Relaxed structures from a DFT study of interstitial Si in InSe (R3m)

They can include metastable forms and reference structures, such as a clean host or a free molecule. Learned potentials proposed many of the starting structures, and made any amorphous part.

A periodic cell (In24Se24Si, charge +4), relaxed in DD-RSH-CAM:
49
Lattice="-8.0384 2.3205 -8.4174 -2.0096 -8.1217 -8.4174 -10.048 1.1602 8.4174" pbc="T T T"
In -10.059 -5.809 -13.93
Se -10.024 -3.459 -12.782
Se -6.05 -5.817 -9.77
Se -8.058 -2.326 -9.762
Se -12.054 -2.123 -9.817
Se -10.084 -5.801 -9.712
In -16.087 -4.639 -8.49
In -8.031 -4.636 -8.471
In -12.127 -4.876 -8.349
In -19.831 -4.483 -8.332
In -14.207 -1.248 -8.328
In -9.928 -1.236 -8.316
In -4.023 -4.859 -5.718
In -16.085 -4.632 -5.68
In -8.001 -4.623 -5.672
In -6.201 -1.053 -5.71
In -12.053 -4.58 -5.524
In -14.094 -1.181 -5.529
In -10.045 -1.168 -5.516
In -12.048 2.323 -5.512
Se -4 -2.32 -4.572
Se -14.078 -5.785 -4.378
Se -10.011 -5.791 -4.42
Se -16.116 -2.347 -4.367
Se -6.002 1.166 -4.351
Se -6.032 -5.778 -4.331
Se -12.06 -2.296 -4.298
Se -8.01 -2.34 -4.337
Se -14.038 1.139 -4.309
Se -10.042 1.152 -4.308
Si -4.007 -2.315 -2.253
Se -12.069 -4.659 -1.354
Se -8.046 -4.642 -1.36
Se -5.844 -1.256 -1.372
Se -2.167 -1.251 -1.385
Se -10.044 -1.175 -1.371
Se -16.104 2.325 -1.352
Se -12.078 2.335 -1.369
Se -14.084 -1.166 -1.329
In -14.082 -3.49 -0.105
In -10.052 -3.479 -0.076
In -16.09 0.001 -0.097
In -12.084 -0.012 -0.12
In -8.262 0.071 0.045
In -4.006 0.151 0.108
In -10.036 -3.486 2.732
In -11.867 0.112 2.691
In -7.972 -0.03 2.869
Se -10.027 -1.174 4.025

A periodic cell (In24Se24Si, charge +3, net moment 1 μB), relaxed in DD-RSH-CAM:
49
Lattice="-8.0384 2.3205 -8.4174 -2.0096 -8.1217 -8.4174 -10.048 1.1602 8.4174" pbc="T T T"
In -10.061 -5.82 -13.99
Se -10.035 -3.478 -12.808
Se -6.056 -5.822 -9.762
Se -10.047 -5.793 -9.736
Se -8.072 -2.32 -9.749
Se -12.053 -2.19 -9.727
In -16.071 -4.644 -8.482
In -8.031 -4.633 -8.462
In -12.067 -4.806 -8.397
In -19.933 -4.547 -8.401
In -14.188 -1.228 -8.312
In -9.948 -1.235 -8.295
In -4.027 -4.852 -5.741
In -16.075 -4.64 -5.675
In -8.017 -4.631 -5.656
In -6.193 -1.069 -5.727
In -12.038 -4.614 -5.571
In -14.096 -1.175 -5.52
In -10.054 -1.169 -5.502
In -12.068 2.325 -5.505
Se -3.991 -2.322 -4.642
Se -14.067 -5.797 -4.383
Se -10.012 -5.786 -4.378
Se -16.122 -2.351 -4.363
Se -6.012 1.159 -4.374
Se -6.026 -5.769 -4.331
Se -12.068 -2.326 -4.308
Se -8.005 -2.338 -4.336
Se -14.076 1.155 -4.315
Se -10.041 1.164 -4.315
Si -4.019 -2.315 -2.258
Se -12.048 -4.652 -1.351
Se -10.037 -1.169 -1.358
Se -8.032 -4.639 -1.332
Se -14.086 -1.171 -1.325
Se -5.922 -1.211 -1.287
Se -2.124 -1.22 -1.285
Se -16.083 2.331 -1.349
Se -12.055 2.334 -1.35
In -14.076 -3.501 -0.121
In -10.046 -3.472 -0.067
In -16.092 0.005 -0.109
In -12.063 -0.008 -0.129
In -8.184 0.07 0.012
In -4.029 0.14 0.12
In -10.041 -3.477 2.74
In -11.862 0.107 2.667
In -8.014 0.002 2.837
Se -10.039 -1.17 4.041

A periodic cell (In24Se24Si), relaxed in DD-RSH-CAM:
49
Lattice="-8.0384 2.3205 -8.4174 -2.0096 -8.1217 -8.4174 -10.048 1.1602 8.4174" pbc="T T T"
In -10.018 -5.896 -14.305
Se -9.888 -3.551 -13.157
Se -10.007 -5.804 -9.753
Se -12.051 -2.315 -9.79
Se -5.97 -5.835 -9.706
Se -7.993 -2.357 -9.728
In -16.05 -4.653 -8.483
In -12.046 -4.698 -8.513
In -7.992 -4.678 -8.474
In -9.982 -1.15 -8.512
Si -2.978 -4.304 -6.112
In -16.008 -4.714 -5.676
In -12.133 -4.656 -5.709
In -8.125 -4.647 -5.682
In -17.806 -1.182 -5.72
In -13.981 -1.205 -5.659
In -10.054 -1.161 -5.695
In -6.033 -1.072 -5.675
Se -14.029 -5.932 -4.511
Se -8.032 -2.307 -4.457
Se -14.049 1.129 -4.457
Se -9.984 1.187 -4.483
Se -6.079 1.252 -4.455
Se -10.135 -5.791 -4.446
Se -15.911 -2.413 -4.382
Se -11.988 -2.352 -4.414
In -4.575 -4.237 -4.151
Se -6.504 -5.989 -4.094
Se -4.174 -1.632 -3.929
Se -11.932 -4.701 -1.474
Se -2.011 -1.177 -1.353
Se -15.973 2.232 -1.383
Se -8.013 -4.643 -1.325
Se -14.029 -1.266 -1.273
Se -10.068 -1.155 -1.317
Se -12.04 2.286 -1.336
Se -6.072 -1.146 -1.229
In -13.914 -3.646 -0.075
In -10.049 -3.479 -0.085
In -16.001 -0.055 -0.062
In -6.059 -3.485 -0.035
In -12.068 -0.001 0.008
In -8.103 0.011 -0.027
In -4 -0.02 -0.034
In -12.173 -0.499 2.755
In -8.062 0 2.763
In -3.993 0.038 2.768
Se -9.976 -1.252 4.047
In -9.962 1.113 8.186
